Magnetic moments of K3Mn2F9 (P1)

The starting structure is that of Cs3Fe2F9 (P-62c), with Fe replaced by Mn, and Cs replaced by K.

VASP relaxed the atoms and the lattice in PBE+U, with PBE PAW potentials (F, K_sv, Mn_pv), a 520 eV cutoff, Gaussian smearing of 0.05 eV, U = 3.9 eV on Mn d and 5×5×2 k-points along the computed cell's own vectors. r2SCAN was run once at that geometry, with no U, from the same starting spins. The spins are collinear and spin–orbit coupling is left out, so no moment has an orbital part. An atom's moment is the part within a sphere round it, so the atoms' moments needn't add up to the cell's. In a test, such moments on V to Ni lay typically 0.2 to 0.4 μB from measured ordered moments. In a test, a search of spin orders like the one below ended with antiparallel spins for three in four known antiferromagnets, and with parallel ones for seven in eight ferromagnets.

Computing times, on virtual CPUs of a shared Intel Xeon server
Method | k-points | Work | Runs | Total CPU time
PBE+U (VASP) | 5×5×2 | 1 cell of 28 atoms, relaxed | 27 | 40 h
r2SCAN (VASP) | 5×5×2 | 1 cell of 28 atoms, fixed geometry | 1 | 5.3 h
A total includes any relaxation, mostly from another method's geometry, and further runs for band edges, spin states, other properties or references, whose cells and meshes can differ.

The PBE+U formation energy is against the pure elements, each relaxed by the same method but with no U on Mn. It includes the fitted corrections of Wang et al. (2021) that the Materials Project uses: −0.462 eV for each F and −1.668 eV for each Mn. In a test on known compounds, such values lay typically 0.05 eV per atom from measured enthalpies, and over 0.18 in one case of ten. It doesn't show whether the crystal is stable against other compounds.

The crystal is triclinic (P1). Its 28-atom cell in fractional coordinates:
a, b, c = 6.055, 6.027, 14.778 Å; α, β, γ = 90.09°, 89.88°, 120.06°
F 0.7032 0.7936 0.7699
F 0.1787 0.8892 0.7304
F 0.083 0.2566 0.7485
F 0.8898 0.697 0.2725
F 0.8047 0.083 0.2331
F 0.261 0.1697 0.248
F 0.6638 0.8017 0.4067
F 0.2345 0.9064 0.4094
F 0.0867 0.2894 0.4059
F 0.7131 0.7902 0.0863
F 0.2129 0.9122 0.0935
F 0.1317 0.3582 0.0926
F 0.9176 0.6774 0.9055
F 0.7778 0.1173 0.9093
F 0.2881 0.1891 0.9054
F 0.893 0.7049 0.5832
F 0.8047 0.1081 0.5944
F 0.3502 0.2532 0.5922
K 0.6606 0.3235 0.7503
K 0.3276 0.6653 0.2518
K 0.6612 0.3349 0.4501
K 0.6816 0.3358 0.0487
K 0.3388 0.666 0.9511
K 0.3376 0.6759 0.549
Mn 0.979 0.9846 0.8492
Mn 0.0167 0.0081 0.6491
Mn 0.989 0.9795 0.3504
Mn 0.0069 0.0165 0.1501

Spin moments in μB, in the same order of atoms:
PBE+U: 0.00 0.01 0.00 0.00 0.01 0.01 0.02 0.06 0.00 0.01 0.00 0.08 0.02 0.06 0.00 0.01 0.00 0.08 0.00 0.00 0.00 0.00 0.00 0.00 3.81 3.80 3.81 3.80
r2SCAN: 0.02 0.02 0.02 0.02 0.02 0.02 0.04 0.08 0.01 0.03 0.02 0.10 0.04 0.08 0.01 0.03 0.02 0.10 0.00 0.00 0.00 0.00 0.00 0.00 3.71 3.71 3.71 3.71

Net spin moment of the 28-atom cell: PBE+U gives 16.00 μB, r2SCAN gives 16.00 μB
Formation energy: PBE+U gives −2.935 eV/atom
Volume: PBE+U gives 16.67 Å³ per atom

In PBE+U the state given has parallel spins, and a gap at the computed k-points. Its spins started with sizes of 5 μB on Mn. The crystal was first relaxed from a start with parallel spins, and two other patterns of signs were then tried at that geometry. The first state was taken further. The nearest other had antiparallel spins that cancel, and lay within 1 meV per atom of Mn of it, above or below. So small a difference leaves the true order open. While the symmetry was kept, the lowest of these states had partly filled d levels and no gap. So it was relaxed again with no symmetry, which lets the d orbitals fill otherwise. That lowered it by 65 meV per atom, and gave the structure and values here. The orders weren't compared again. Any distortions of under 0.02 Å were then averaged out. The crystal started in the space group P-62c and ended in P1. That change may belong to this one state at 0 K, and need not be seen in a sample.